Crystal record: SnSiO3 (R3m)

This crystal was modelled from ZnGeO3 (R3c) by replacing Ge by Si, then replacing Zn by Sn.

Method
The geometry is from PBEsol (VASP, 520 eV cutoff) under symmetry constraints. Values from the hybrid HSE06 (VASP) follow a separate relaxation.

Computing times, on virtual CPUs of a shared Intel Xeon server
Method | k-points | One run
PBEsol (VASP) | 6×6×6 | 54 s on 1 CPU
r2SCAN+SOC (VASP) | 6×6×6 | 9.2 min on 6 CPUs
r2SCAN (VASP) | 6×6×6 | 2.9 min on 2 CPUs
M11 (VASP) | 4×4×4 | 12 min on 16 CPUs
HSE06 (VASP) | 3×3×3 | 1.8 min on 16 CPUs
RPA@r2SCAN (VASP) | n/a | 29 min on 8 CPUs
One run is the wall time to compute the 10-atom cell from scratch, at fixed geometry with those k-points, plus any analysis of its bands, orbitals and charges, which differs between methods. Semilocal runs correct the energies, forces and stresses of HSE06 (VASP) for a coarse k-mesh, and a single run's time leaves them out. The RPA's time for a cell covers about twenty starts of its program, on the primitive cell and several k-meshes, which count as one run.

A machine-learned potential finds that this structure, once disturbed, distorts and gains at least 384 meV per atom. Relaxed with PBEsol (GPAW) in place of PBEsol (VASP), this cell has a mean distance from the Zn site to its 3 nearest neighbours of 2.41 Å in place of 2.45 Å, so its geometry is uncertain. The HSE06 k-mesh is coarse, which can put its gap about 0.1 eV off.

Properties
Property | PBEsol | HSE06
Band gap (eV) | 0.99 | 1.84
Formation energy (eV/atom) | −1.913 | −1.760
Volume per atom (Å³) | 9.96 | 10.02
Bulk modulus (GPa) | 180 | n/a

In PBEsol the valence edge is mainly O p and Sn s; the conduction edge is mainly Si s and O s. In GPAW, PBEsol gives a band gap of 0.88 eV. M11 typically makes a semiconductor's gap 4.2 eV too wide. The hybrid M11 in the program VASP disagrees on the band gap, giving 8.31 eV. mBEEF in the program VASP has no result, as its relaxation didn't settle in 14 steps. The machine-learned potential MACE-MPA-0 has no result, as it relaxes the crystal to another structure.

Stability
At 0 K, PBEsol finds no imaginary vibration at the zone centre, though r2SCAN in the program VASP finds it unstable against strain. Local-orbital BLYP+D3(BJ) in the program SIESTA relaxes the crystal into a higher symmetry, or very nearly so. The RPA's numerical error is about 5 meV per atom in a crystal with a clear gap and 15 in one without, or at times three times that, so it doesn't resolve smaller differences. In RPA@r2SCAN (VASP), at the PBEsol geometry and so with some strain energy, this crystal's formation energy from the elements is −1.917 eV/atom.

Structure
The crystal is trigonal (R3m). Its 10-atom cell in JSON:
{"lattice_angstrom": [[2.6001, 1.5012, 4.2515], [-2.6001, 1.5012, 4.2515], [0.0, -3.0023, 4.2515]], "species": ["O", "O", "O", "O", "O", "O", "Sn", "Sn", "Si", "Si"], "fractional": [[0.0354, 0.5299, 0.5299], [0.5299, 0.5299, 0.0354], [0.5299, 0.0354, 0.5299], [0.0299, 0.0299, 0.5354], [0.5354, 0.0299, 0.0299], [0.0299, 0.5354, 0.0299], [0.018, 0.018, 0.018], [0.518, 0.518, 0.518], [0.7748, 0.7748, 0.7748], [0.2748, 0.2748, 0.2748]]}